Relaxed structures: MgPb6S7

Films of MgPb6S7 were cut with (001) or (100) faces. Each has the bulk's composition, and bare surfaces. Indices refer to the conventional cell of the ordered crystal (C2/m). On the cubic axes of the simpler crystal in which Mg and Pb aren't told apart, (001) is of the type {210} and (100) is of the type {310}. The in-plane lattice was held at the bulk's, and all atoms relaxed.

MgPb6S7 (C2/m), relaxed in PBEsol:
{"group": "C2/m", "cell": {"a": 13.008, "b": 5.848, "c": 9.181, "beta": 98.32}, "sites": [["Mg", "2a", 0, 0, 0], ["Pb", "4i", 0.0712, 0.5, 0.7207], ["Pb", "4i", 0.1393, 0, 0.4228], ["Pb", "4i", 0.2124, 0.5, 0.1398], ["S", "2b", 0, 0.5, 0], ["S", "4i", 0.0652, 0, 0.7418], ["S", "4i", 0.1397, 0.5, 0.4268], ["S", "4i", 0.1941, 0, 0.1355]]}

MgPb6S7 (C2/m), relaxed in r2SCAN:
{"group": "C2/m", "cell": {"a": 13.191, "b": 5.92, "c": 9.29, "beta": 98.48}, "sites": [["Mg", "2a", 0, 0, 0], ["Pb", "4i", 0.0692, 0.5, 0.7209], ["Pb", "4i", 0.138, 0, 0.4166], ["Pb", "4i", 0.2119, 0.5, 0.1403], ["S", "2b", 0, 0.5, 0], ["S", "4i", 0.0635, 0, 0.7448], ["S", "4i", 0.1379, 0.5, 0.4235], ["S", "4i", 0.192, 0, 0.1345]]}

The (001) surface of MgPb6S7 (C2/m), 9.1 Å film, relaxed in HSE06:
14
Lattice="5.9151 0 0 -2.9575 6.5941 0 0 0 20.7553" pbc="T T F"
S 2.958 2.55 6.617
Pb 0 2.52 6.669
Pb 2.958 0.184 7.859
S 0 0.225 8.064
Pb 2.958 3.948 8.989
S 0 3.641 9.11
Mg 0 1.346 10.378
S 2.958 1.346 10.378
S 2.958 5.646 11.646
Pb 0 5.339 11.766
S 0 2.467 12.691
Pb 2.958 2.509 12.897
S 2.958 0.143 14.139
Pb 0 0.173 14.087

The (001) surface of MgPb6S7 (C2/m), 9.1 Å film, relaxed in PBEsol:
14
Lattice="5.8484 0 0 -2.9242 6.5041 0 0 0 20.7553" pbc="T T F"
S 2.924 2.537 6.608
Pb 0 2.531 6.688
Pb 2.924 0.163 7.865
S 0 0.223 8.071
Pb 2.924 3.92 9.001
S 0 3.648 9.145
Mg 0 1.328 10.378
S 2.924 1.328 10.378
S 2.924 5.512 11.61
Pb 0 5.24 11.754
S 0 2.433 12.685
Pb 2.924 2.493 12.89
Pb 0 0.125 14.067
S 2.924 0.119 14.147

The (001) surface of MgPb6S7 (C2/m), 9.1 Å film, relaxed in r2SCAN:
14
Lattice="5.9193 0 0 -2.9597 6.596 0 0 0 20.7553" pbc="T T F"
S 2.96 2.557 6.611
Pb 0 2.537 6.661
Pb 2.96 0.177 7.85
S 0 0.229 8.057
Pb 2.96 3.962 8.991
S 0 3.649 9.118
Mg 0 1.347 10.378
S 2.96 1.347 10.378
S 2.96 5.64 11.637
Pb 0 5.328 11.765
S 0 2.465 12.698
Pb 2.96 2.517 12.906
S 2.96 0.137 14.144
Pb 0 0.157 14.094

The (100) surface of MgPb6S7 (C2/m), 12.9 Å film, relaxed in HSE06:
28
Lattice="9.2882 0 0 0 5.9151 0 0 0 24.9046" pbc="T T F"
Pb 1.808 0 6.626
S 1.777 2.958 6.832
S 4.37 0 7.389
Pb 4.369 2.958 7.377
Pb 7.536 0 8.199
S 7.718 2.958 8.467
S 0.9 0 9.184
Mg 0.909 2.958 9.182
S 3.58 2.958 10.008
Pb 3.751 0 10.08
S 6.602 0 10.69
Pb 6.697 2.958 10.889
S 0.196 2.958 11.705
Pb 0.057 0 12.012
Pb 2.798 2.958 12.892
S 2.659 0 13.199
Pb 5.447 0 14.016
S 5.541 2.958 14.215
Pb 8.392 2.958 14.825
S 8.564 0 14.897
Mg 1.946 0 15.723
S 1.955 2.958 15.721
S 4.425 0 16.438
Pb 4.607 2.958 16.706
Pb 7.774 0 17.528
S 7.773 2.958 17.515
S 1.078 0 18.072
Pb 1.047 2.958 18.278

The (100) surface of MgPb6S7 (C2/m), 12.9 Å film, relaxed in PBEsol:
28
Lattice="9.1815 0 0 0 5.8484 0 0 0 24.9046" pbc="T T F"
Pb 1.811 0 6.691
S 1.758 2.924 6.887
Pb 4.376 2.924 7.446
S 4.389 0 7.461
Pb 7.377 0 8.257
S 7.562 2.924 8.495
S 0.884 0 9.231
Mg 0.868 2.924 9.218
S 3.535 2.924 10.061
Pb 3.667 0 10.16
S 6.504 0 10.794
Pb 6.544 2.924 10.955
S 0.157 2.924 11.74
Pb 0.037 0 12.012
Pb 2.786 2.924 12.893
S 2.665 0 13.164
Pb 5.459 0 13.95
S 5.499 2.924 14.111
Pb 8.337 2.924 14.745
S 8.469 0 14.844
Mg 1.954 0 15.686
S 1.938 2.924 15.674
S 4.441 0 16.409
Pb 4.627 2.924 16.648
S 7.615 2.924 17.443
Pb 7.628 0 17.458
S 1.064 0 18.018
Pb 1.011 2.924 18.213

The (100) surface of MgPb6S7 (C2/m), 12.9 Å film, relaxed in r2SCAN:
28
Lattice="9.2897 0 0 0 5.9193 0 0 0 24.9046" pbc="T T F"
Pb 1.798 0 6.621
S 1.77 2.96 6.836
S 4.368 0 7.396
Pb 4.382 2.96 7.366
Pb 7.52 0 8.18
S 7.699 2.96 8.468
S 0.89 0 9.185
Mg 0.895 2.96 9.181
S 3.59 2.96 10.006
Pb 3.741 0 10.097
S 6.596 0 10.687
Pb 6.672 2.96 10.905
S 0.199 2.96 11.704
Pb 0.047 0 12.015
Pb 2.808 2.96 12.889
S 2.657 0 13.201
Pb 5.473 0 14
S 5.549 2.96 14.218
Pb 8.404 2.96 14.808
S 8.555 0 14.899
Mg 1.961 0 15.724
S 1.965 2.96 15.72
S 4.446 0 16.436
Pb 4.625 2.96 16.725
Pb 7.763 0 17.538
S 7.777 2.96 17.509
S 1.086 0 18.068
Pb 1.058 2.96 18.284
